Relaxed structures: PVO4

In PVO4, a fraction x of the P atoms was replaced by As. Every composition used one cell of 12 atoms with 2 of these sites, and the atoms and the lattice relaxed.

PVO4 (Cmcm), spin-polarized, not the ground state, relaxed in PBE (GPAW):
{"group": "Cmcm", "cell": {"a": 5.275, "b": 7.916, "c": 6.438}, "sites": [["O", "8f", 0, 0.2581, 0.5495], ["O", "8g", 0.2457, 0.0359, 0.75], ["P", "4c", 0, 0.1516, 0.75], ["V", "4b", 0, 0.5, 0]]}
